Cu4Mg2TiSnS2Te6 (Cm)

This crystal was modelled from Cu2CdSnSTe3 (Cm) by replacing Cd by Mg, then replacing 50% of the Sn by Ti in an ordered pattern.

Method
We optimised the atoms and lattice with plane-wave HSE06 in VASP, keeping the symmetry. For comparison we relaxed it with r2SCAN (VASP) and the machine-learned potential PET-OMat-S.

Computing times, on virtual CPUs of a shared AMD EPYC server
Method | k-points | One run
HSE06 (VASP) | 2×2×2 | 9.4 min on 16 CPUs
r2SCAN (VASP) | 4×4×3 | 4.7 min on 16 CPUs
B1WC (VASP) | 2×2×2 | 5 min on 16 CPUs
PET-OMat-S | n/a | under 1 s on 1 CPU
One run is the wall time to compute the 16-atom cell from scratch, at fixed geometry with those k-points, plus any analysis of its bands, orbitals and charges, which differs between methods. Semilocal runs correct the energies, forces and stresses of HSE06 (VASP) for a coarse k-mesh, and a single run's time leaves them out.

Spin-orbit coupling is left out of the properties listed below, though the crystal holds Te. The formation energy's elemental references include the S8 molecule. The HSE06 k-mesh is coarse, which can put its gap about 0.05 eV off.

Structure
The crystal is monoclinic (Cm). Its primitive cell in fractional coordinates:
a, b, c = 7.286, 7.286, 8.532 Å; α, β, γ = 90.53°, 90.53°, 71.79°
S 0.1119 0.1119 0.0143
S 0.6101 0.6101 0.4994
Cu 0.2752 0.7282 0.4952
Cu 0.7772 0.2242 0.001
Cu 0.7282 0.2752 0.4952
Cu 0.2242 0.7772 0.001
Mg 0.2259 0.2259 0.7728
Mg 0.7297 0.7297 0.2648
Ti 0.2292 0.2292 0.2312
Sn 0.7376 0.7376 0.7306
Te 0.1073 0.1073 0.4852
Te 0.5984 0.5984 0.9883
Te 0.626 0.1333 0.7464
Te 0.1323 0.606 0.2458
Te 0.1333 0.626 0.7464
Te 0.606 0.1323 0.2458

Properties
Method | Band gap (eV) | Formation energy (eV/atom) | Volume per atom (Å³) | Bulk modulus (GPa)
HSE06 | 1.35 | −0.576 | 26.89 | n/a
r2SCAN | 0.67 | −0.545 | 26.70 | n/a
PET-OMat-S | n/a | −0.447 | 27.22 | 49

In HSE06 the gap is direct in this ordered cell; the valence edge is mainly Te p and Cu d.

Stability
At 0 K, PET-OMat-S finds no imaginary vibration at the zone centre.